Crystal record: W4Mo4CoNi (P1)

W4Mo4CoNi was modelled from W2Mo2Co (Cm; itself made from Mo by substitution) by replacing 50% of the Co by Ni in an ordered pattern.

How was it computed?
VASP relaxed the cell in r2SCAN, with PBE PAW potentials (Co, Ni, Mo_sv, W_sv), a 450 eV cutoff, Gaussian smearing of 0.1 eV. A copy was also relaxed with PBEsol (VASP) and the machine-learned potential PET-OMat-S.

Computing times, on virtual CPUs of a shared Intel Xeon server
Method | k-points | One run
r2SCAN (VASP) | 6×6×5 | not given
r2SCAN (GPAW) | 6×6×5 | 30 min on 8 CPUs
PBEsol (VASP) | 6×6×5 | not given
PET-OMat-S | n/a | under 1 s on 1 CPU
PBEsol+DMFT (w2dynamics) | 8×8×6 | not given
One run is the wall time to compute the 10-atom cell from scratch, at fixed geometry with those k-points, plus any analysis of its bands, orbitals and charges, which differs between methods. DMFT's k-points and times are for primitive cells, which can have fewer atoms, and one run covers its bands and all the iterations of its loop.

r2SCAN tends to overstate a metal's moments. The density of states is a broadened average over interpolated bands, and can be 20% or more from the value at the Fermi level itself. The spins were started parallel, and another order may lie lower.

What does the calculation predict?
Property | r2SCAN | PBEsol | PET-OMat-S
Formation energy (eV/atom) | 0.193 | 0.181 | 0.172
Spin moment per atom (μB) | 0.21 | 0.16 | n/a
Volume per atom (Å³) | 15.00 | 14.67 | 15.10
Density of states within 0.4 eV of E_F (states/eV per atom) | 0.83 | 1.00 | n/a

It has no band gap in r2SCAN, and the states at the Fermi level are mainly Mo d and W d. Dynamical mean-field theory (PBEsol+DMFT in w2dynamics; U = 7.3 eV and J = 0.88 eV on Co d; U = 3.2 eV and J = 0.53 eV on Mo d; U = 8.5 eV and J = 0.93 eV on Ni d) describes the paramagnet at 600 K. Such results depend on U and J. The paramagnet is a metal whose quasiparticles are damped, so its mass enhancement is rough. It has a mass enhancement of 1.6 and unscreened d moments of up to 1.0 μB.

What is known of its stability?
At 0 K, PET-OMat-S finds a vibration that is very soft or unstable. In r2SCAN it is unstable against its elements.

Where are the atoms?
data_W4Mo4CoNi
_symmetry_space_group_name_H-M 'P1'
_symmetry_Int_Tables_number 1
_cell_length_a 5.121
_cell_length_b 5.122
_cell_length_c 6.317
_cell_angle_alpha 72.07
_cell_angle_beta 72.05
_cell_angle_gamma 84.52
loop_
_atom_site_label
_atom_site_fract_x
_atom_site_fract_y
_atom_site_fract_z
Ni1 0.7952 0.3863 0.2018
Co1 0.8004 0.3989 0.7014
Mo1 0.6048 0.8031 0.8982
Mo2 0.6064 0.8043 0.3976
Mo3 0.2027 0.5973 0.8006
Mo4 0.2018 0.598 0.3005
W1 0.995 0.9973 0.0006
W2 0.9968 0.0011 0.5023
W3 0.3965 0.2058 0.0981
W4 0.4005 0.2079 0.599